Relaxed structures: CrFeTe2

Films of CrFeTe2 with (010) faces were cut to different thicknesses. Each has the bulk's composition, and bare surfaces. Indices refer to the conventional cell of the ordered crystal (Imm2). The in-plane lattice was held at the bulk's, and all atoms relaxed.

The (010) surface of CrFeTe2 (Imm2), 5.7 Å film, spin-polarized, relaxed in PBE (GPAW):
8
Lattice="7.1139 0 0 0 4.1785 0 0 0 18.5001" pbc="T T F"
Te 2.516 0 6.522
Cr 0.123 0 7.709
Fe 3.364 2.089 8.088
Te 4.846 0 9.25
Te 0.933 2.089 9.25
Fe 3.364 2.089 10.412
Cr 0.123 0 10.791
Te 2.516 0 11.979

The (010) surface of CrFeTe2 (Imm2), 11.4 Å film, spin-polarized, relaxed in PBE (GPAW):
16
Lattice="7.1139 0 0 0 4.1785 0 0 0 24.2046" pbc="T T F"
Te 2.529 0 6.435
Cr 0.264 0 7.772
Fe 3.368 2.089 7.986
Te 4.833 0 8.939
Te 1.045 2.089 9.322
Fe 3.609 2.089 10.355
Cr 6.937 0 10.799
Te 2.314 0 11.996
Te 5.871 2.089 12.208
Cr 3.38 2.089 13.406
Fe 0.052 0 13.85
Te 4.602 0 14.883
Te 1.276 2.089 15.266
Fe 6.925 0 16.218
Cr 3.821 2.089 16.433
Te 6.086 2.089 17.77

The (010) surface of CrFeTe2 (Imm2), 17.1 Å film, spin-polarized, relaxed in PBE (GPAW):
24
Lattice="7.1139 0 0 0 4.1785 0 0 0 29.9091" pbc="T T F"
Te 2.551 0 6.416
Cr 0.298 0 7.782
Fe 3.389 2.089 7.972
Te 4.868 0 8.936
Te 1.079 2.089 9.321
Fe 3.636 2.089 10.341
Cr 6.985 0 10.798
Te 2.384 0 11.967
Te 5.889 2.089 12.188
Cr 3.428 2.089 13.423
Fe 7.076 0 13.723
Te 4.62 0 14.955
Te 1.142 2.089 14.955
Fe 7.076 0 16.186
Cr 3.428 2.089 16.486
Te 5.889 2.089 17.721
Te 2.384 0 17.942
Cr 6.985 0 19.111
Fe 3.636 2.089 19.569
Te 1.079 2.089 20.588
Te 4.868 0 20.973
Fe 3.389 2.089 21.937
Cr 0.298 0 22.127
Te 2.551 0 23.493
